Relaxed structures: V6FeNi

In V6FeNi, every Fe atom was replaced by Co or Cu. Each began in the structure of V6FeNi, and the atoms and the lattice relaxed within its symmetry.

V6FeNi (Pm-3), relaxed in LDA (VASP):
{"group": "Pm-3", "cell": {"a": 4.561}, "sites": [["Fe", "1b", 0.5, 0.5, 0.5], ["Ni", "1a", 0, 0, 0], ["V", "6g", 0, 0.2523, 0.5]]}

V6FeNi (Pm-3), relaxed in optB88-vdW (SIESTA):
{"group": "Pm-3", "cell": {"a": 4.654}, "sites": [["Fe", "1b", 0.5, 0.5, 0.5], ["Ni", "1a", 0, 0, 0], ["V", "6g", 0, 0.2522, 0.5]]}

V6CoNi (Pm-3), relaxed in PBE (Quantum ESPRESSO):
{"group": "Pm-3", "cell": {"a": 4.655}, "sites": [["Co", "1b", 0.5, 0.5, 0.5], ["Ni", "1a", 0, 0, 0], ["V", "6g", 0, 0.2511, 0.5]]}

V6CoNi (Pm-3), relaxed in LDA (VASP):
{"group": "Pm-3", "cell": {"a": 4.561}, "sites": [["Co", "1b", 0.5, 0.5, 0.5], ["Ni", "1a", 0, 0, 0], ["V", "6g", 0, 0.2512, 0.5]]}

V6CoNi (Pm-3), relaxed in optB88-vdW (SIESTA):
{"group": "Pm-3", "cell": {"a": 4.655}, "sites": [["Co", "1b", 0.5, 0.5, 0.5], ["Ni", "1a", 0, 0, 0], ["V", "6g", 0, 0.251, 0.5]]}

V6CuNi (Pm-3), relaxed in LDA (VASP):
{"group": "Pm-3", "cell": {"a": 4.589}, "sites": [["Cu", "1b", 0.5, 0.5, 0.5], ["Ni", "1a", 0, 0, 0], ["V", "6g", 0, 0.2464, 0.5]]}

V6CuNi (Pm-3), relaxed in optB88-vdW (SIESTA):
{"group": "Pm-3", "cell": {"a": 4.685}, "sites": [["Cu", "1b", 0.5, 0.5, 0.5], ["Ni", "1a", 0, 0, 0], ["V", "6g", 0, 0.247, 0.5]]}
